Relaxed structures: Sn2SSe

One point defect at a time was put into Sn2SSe: S vacancy; Se vacancy; Sn vacancy (next to 3 Se). The perfect cell has 28 atoms. Its lattice was held, and the atoms relaxed.

Sn2SSe (R3m), relaxed in r2SCAN+rVV10:
{"group": "R3m", "cell": {"a": 3.948, "c": 24.782}, "sites": [["S", "3a", 0, 0, 0.5682], ["Se", "3a", 0, 0, 0.3988], ["Sn", "3a", 0, 0, 0.0029], ["Sn", "3a", 0, 0, 0.178]]}

A neutral S vacancy in Sn2SSe (R3m), 28-atom cell, relaxed in r2SCAN+rVV10:
{"group": "R3", "cell": {"a": 10.446, "c": 24.782}, "sites": [["S", "9b", 0.0564, 0.2465, 0.385], ["S", "9b", 0.1428, 0.7169, 0.7176], ["Se", "3a", 0, 0, 0.8913], ["Se", "9b", 0.0494, 0.2445, 0.551], ["Se", "9b", 0.1366, 0.7073, 0.8894], ["Sn", "3a", 0, 0, 0.1077], ["Sn", "3a", 0, 0, 0.2846], ["Sn", "9b", 0.0443, 0.2215, 0.7713], ["Sn", "9b", 0.0496, 0.2409, 0.9513], ["Sn", "9b", 0.1461, 0.721, 0.1077], ["Sn", "9b", 0.1526, 0.7128, 0.2824]]}

A neutral S vacancy in Sn2SSe (R3m), 28-atom cell, relaxed in rVV10 (doubtful: it relaxed to a cell whose proportions differ from the given one's by over 8%):
{"group": "R3", "cell": {"a": 10.851, "c": 23.44}, "sites": [["S", "9b", 0.0541, 0.2446, 0.3812], ["S", "9b", 0.143, 0.7172, 0.7147], ["Se", "3a", 0, 0, 0.8877], ["Se", "9b", 0.0496, 0.2432, 0.5501], ["Se", "9b", 0.1357, 0.7076, 0.8859], ["Sn", "3a", 0, 0, 0.1102], ["Sn", "3a", 0, 0, 0.2852], ["Sn", "9b", 0.0448, 0.2289, 0.7731], ["Sn", "9b", 0.0501, 0.2394, 0.9529], ["Sn", "9b", 0.1446, 0.7188, 0.11], ["Sn", "9b", 0.1513, 0.7144, 0.2879]]}

A neutral Se vacancy in Sn2SSe (R3m), 28-atom cell, relaxed in r2SCAN+rVV10:
{"group": "R3", "cell": {"a": 10.446, "c": 24.782}, "sites": [["S", "3a", 0, 0, 0.0161], ["S", "9b", 0.0396, 0.2794, 0.6589], ["S", "9b", 0.1379, 0.6927, 0.9953], ["Se", "9b", 0.0512, 0.2463, 0.825], ["Se", "9b", 0.1458, 0.711, 0.1913], ["Sn", "3a", 0, 0, 0.3883], ["Sn", "3a", 0, 0, 0.59], ["Sn", "9b", 0.0548, 0.2316, 0.255], ["Sn", "9b", 0.0728, 0.4896, 0.7245], ["Sn", "9b", 0.1648, 0.717, 0.5625], ["Sn", "9b", 0.2033, 0.1296, 0.7391]]}

A neutral Se vacancy in Sn2SSe (R3m), 28-atom cell, relaxed in rVV10 (doubtful: it relaxed to a cell whose proportions differ from the given one's by over 8%):
{"group": "R3", "cell": {"a": 10.851, "c": 23.44}, "sites": [["S", "3a", 0, 0, 0.0034], ["S", "9b", 0.0315, 0.271, 0.6575], ["S", "9b", 0.1398, 0.7016, 0.9991], ["Se", "9b", 0.0475, 0.2436, 0.8321], ["Se", "9b", 0.1486, 0.7153, 0.181], ["Sn", "3a", 0, 0, 0.3958], ["Sn", "3a", 0, 0, 0.583], ["Sn", "9b", 0.0532, 0.231, 0.2487], ["Sn", "9b", 0.0721, 0.249, 0.0598], ["Sn", "9b", 0.1488, 0.7181, 0.5713], ["Sn", "9b", 0.1954, 0.7296, 0.4063]]}

A neutral Sn vacancy (next to 3 Se) in Sn2SSe (R3m), 28-atom cell, relaxed in r2SCAN+rVV10:
{"group": "R3", "cell": {"a": 10.446, "c": 24.782}, "sites": [["S", "3a", 0, 0, 0.2769], ["S", "9b", 0.0421, 0.2378, 0.9483], ["S", "9b", 0.1292, 0.7183, 0.2834], ["Se", "3a", 0, 0, 0.4621], ["Se", "9b", 0.0503, 0.2387, 0.1292], ["Se", "9b", 0.1314, 0.7195, 0.4569], ["Sn", "3a", 0, 0, 0.7439], ["Sn", "9b", 0.0468, 0.2388, 0.5235], ["Sn", "9b", 0.0499, 0.2369, 0.3378], ["Sn", "9b", 0.1381, 0.7095, 0.6718], ["Sn", "9b", 0.1418, 0.7188, 0.8572]]}

A neutral Sn vacancy (next to 3 Se) in Sn2SSe (R3m), 28-atom cell, relaxed in rVV10 (doubtful: it relaxed to a cell whose proportions differ from the given one's by over 8%):
{"group": "R3", "cell": {"a": 10.851, "c": 23.44}, "sites": [["S", "3a", 0, 0, 0.2787], ["S", "9b", 0.0448, 0.2423, 0.9482], ["S", "9b", 0.1267, 0.7171, 0.2825], ["Se", "3a", 0, 0, 0.4581], ["Se", "9b", 0.052, 0.2402, 0.1247], ["Se", "9b", 0.1331, 0.7194, 0.4531], ["Sn", "3a", 0, 0, 0.7339], ["Sn", "9b", 0.0456, 0.2386, 0.5249], ["Sn", "9b", 0.0514, 0.238, 0.3442], ["Sn", "9b", 0.1392, 0.7087, 0.676], ["Sn", "9b", 0.1422, 0.7195, 0.8585]]}
